Relaxed structures: ScAlN2

Biaxial strain was applied to ScAlN2 in the (100) plane. Positive strain is tensile. Indices refer to the conventional cell of the ordered crystal (P4/mmm). On the cubic axes of the simpler crystal in which Sc and Al aren't told apart, (100) is of the type {110}. The atoms and the rest of the lattice relaxed, so that the only stress is the imposed one.

ScAlN2 (P4/mmm), -2.4% biaxial strain in the (100) plane, relaxed in PBEsol (VASP):
{"group": "Pmmm", "cell": {"a": 2.964, "b": 3.07, "c": 4.211}, "sites": [["Al", "1h", 0.5, 0.5, 0.5], ["N", "1c", 0, 0, 0.5], ["N", "1f", 0.5, 0.5, 0], ["Sc", "1a", 0, 0, 0]]}

ScAlN2 (P4/mmm), -1.2% biaxial strain in the (100) plane, relaxed in PBEsol (VASP):
{"group": "Pmmm", "cell": {"a": 3.0, "b": 3.052, "c": 4.263}, "sites": [["Al", "1h", 0.5, 0.5, 0.5], ["N", "1c", 0, 0, 0.5], ["N", "1f", 0.5, 0.5, 0], ["Sc", "1a", 0, 0, 0]]}

ScAlN2 (P4/mmm), +1.2% biaxial strain in the (100) plane, relaxed in PBEsol (VASP):
{"group": "Pmmm", "cell": {"a": 3.023, "b": 3.073, "c": 4.367}, "sites": [["Al", "1h", 0.5, 0.5, 0.5], ["N", "1c", 0, 0, 0.5], ["N", "1f", 0.5, 0.5, 0], ["Sc", "1a", 0, 0, 0]]}

ScAlN2 (P4/mmm), +2.4% biaxial strain in the (100) plane, relaxed in PBEsol (VASP):
{"group": "Pmmm", "cell": {"a": 3.01, "b": 3.11, "c": 4.418}, "sites": [["Al", "1h", 0.5, 0.5, 0.5], ["N", "1c", 0, 0, 0.5], ["N", "1f", 0.5, 0.5, 0], ["Sc", "1a", 0, 0, 0]]}

ScAlN2 (P4/mmm), +2.4% biaxial strain in the (100) plane, other dimensions held, relaxed in PBEsol (VASP):
{"group": "Pmmm", "cell": {"a": 3.037, "b": 3.11, "c": 4.418}, "sites": [["Al", "1h", 0.5, 0.5, 0.5], ["N", "1c", 0, 0, 0.5], ["N", "1f", 0.5, 0.5, 0], ["Sc", "1a", 0, 0, 0]]}
